Relaxed structures: ZrSnGeSi3N8

A uniaxial stress strained ZrSnGeSi3N8 along [0001]. Positive strain is tensile. Indices refer to the conventional cell of the ordered crystal (R3m). The atoms and the rest of the lattice relaxed, so that the only stress is the imposed one.

ZrSnGeSi3N8 (R3m), -1.2% uniaxial strain along [0001], relaxed in r2SCAN (VASP):
{"group": "R3m", "cell": {"a": 5.842, "c": 14.538}, "sites": [["Ge", "3a", 0, 0, 0.2428], ["N", "3a", 0, 0, 0.3875], ["N", "3a", 0, 0, 0.8603], ["N", "9b", 0.0321, 0.5161, 0.391], ["N", "9b", 0.1725, 0.3449, 0.1961], ["Si", "9b", 0.1698, 0.3396, 0.4575], ["Sn", "3a", 0, 0, 0.0038], ["Zr", "3a", 0, 0, 0.6217]]}

ZrSnGeSi3N8 (R3m), -1.2% uniaxial strain along [0001], relaxed in PBEsol (VASP):
{"group": "R3m", "cell": {"a": 5.842, "c": 14.502}, "sites": [["Ge", "3a", 0, 0, 0.7567], ["N", "3a", 0, 0, 0.1399], ["N", "3a", 0, 0, 0.6123], ["N", "9b", 0.0111, 0.5055, 0.1369], ["N", "9b", 0.1828, 0.3656, 0.9425], ["Si", "9b", 0.0059, 0.5029, 0.8758], ["Sn", "3a", 0, 0, 0.9964], ["Zr", "3a", 0, 0, 0.3789]]}

ZrSnGeSi3N8 (R3m), +1.2% uniaxial strain along [0001], relaxed in r2SCAN (VASP):
{"group": "R3m", "cell": {"a": 5.814, "c": 14.891}, "sites": [["Ge", "3a", 0, 0, 0.2396], ["N", "3a", 0, 0, 0.3908], ["N", "3a", 0, 0, 0.859], ["N", "9b", 0.031, 0.5155, 0.3913], ["N", "9b", 0.1735, 0.347, 0.1963], ["Si", "9b", 0.1687, 0.3374, 0.4575], ["Sn", "3a", 0, 0, 0.0016], ["Zr", "3a", 0, 0, 0.6236]]}

ZrSnGeSi3N8 (R3m), +1.2% uniaxial strain along [0001], relaxed in PBEsol (VASP):
{"group": "R3m", "cell": {"a": 5.812, "c": 14.855}, "sites": [["Ge", "3a", 0, 0, 0.2404], ["N", "3a", 0, 0, 0.3905], ["N", "3a", 0, 0, 0.8588], ["N", "9b", 0.0311, 0.5156, 0.3911], ["N", "9b", 0.1734, 0.3468, 0.1966], ["Si", "9b", 0.1685, 0.3371, 0.4576], ["Sn", "3a", 0, 0, 0.0014], ["Zr", "3a", 0, 0, 0.6232]]}

ZrSnGeSi3N8 (R3m), +2.4% uniaxial strain along [0001], relaxed in r2SCAN (VASP):
{"group": "R3m", "cell": {"a": 5.802, "c": 15.068}, "sites": [["Ge", "3a", 0, 0, 0.7632], ["N", "3a", 0, 0, 0.1418], ["N", "3a", 0, 0, 0.6067], ["N", "9b", 0.0148, 0.5074, 0.1368], ["N", "9b", 0.1819, 0.3637, 0.9419], ["Si", "9b", 0.0028, 0.5014, 0.8758], ["Sn", "3a", 0, 0, 0.9994], ["Zr", "3a", 0, 0, 0.3753]]}

ZrSnGeSi3N8 (R3m), +2.4% uniaxial strain along [0001], relaxed in PBEsol (VASP):
{"group": "R3m", "cell": {"a": 5.8, "c": 15.031}, "sites": [["Ge", "3a", 0, 0, 0.2378], ["N", "3a", 0, 0, 0.3928], ["N", "3a", 0, 0, 0.858], ["N", "9b", 0.0305, 0.5153, 0.3913], ["N", "9b", 0.174, 0.348, 0.1967], ["Si", "9b", 0.1679, 0.3359, 0.4576], ["Sn", "3a", 0, 0, 0.0004], ["Zr", "3a", 0, 0, 0.6244]]}

ZrSnGeSi3N8 (R3m), +2.4% uniaxial strain along [0001], other dimensions held, relaxed in r2SCAN (VASP):
{"group": "R3m", "cell": {"a": 5.827, "c": 15.068}, "sites": [["Ge", "3a", 0, 0, 0.2368], ["N", "3a", 0, 0, 0.3935], ["N", "3a", 0, 0, 0.8583], ["N", "9b", 0.0309, 0.5154, 0.3913], ["N", "9b", 0.1739, 0.3479, 0.1966], ["Si", "9b", 0.1683, 0.3365, 0.4575], ["Sn", "3a", 0, 0, 0.001], ["Zr", "3a", 0, 0, 0.6243]]}

ZrSnGeSi3N8 (R3m), +2.4% uniaxial strain along [0001], other dimensions held, relaxed in PBEsol (VASP):
{"group": "R3m", "cell": {"a": 5.826, "c": 15.031}, "sites": [["Ge", "3a", 0, 0, 0.2377], ["N", "3a", 0, 0, 0.393], ["N", "3a", 0, 0, 0.8581], ["N", "9b", 0.031, 0.5155, 0.3911], ["N", "9b", 0.1739, 0.3478, 0.1968], ["Si", "9b", 0.1681, 0.3363, 0.4575], ["Sn", "3a", 0, 0, 0.0009], ["Zr", "3a", 0, 0, 0.6239]]}
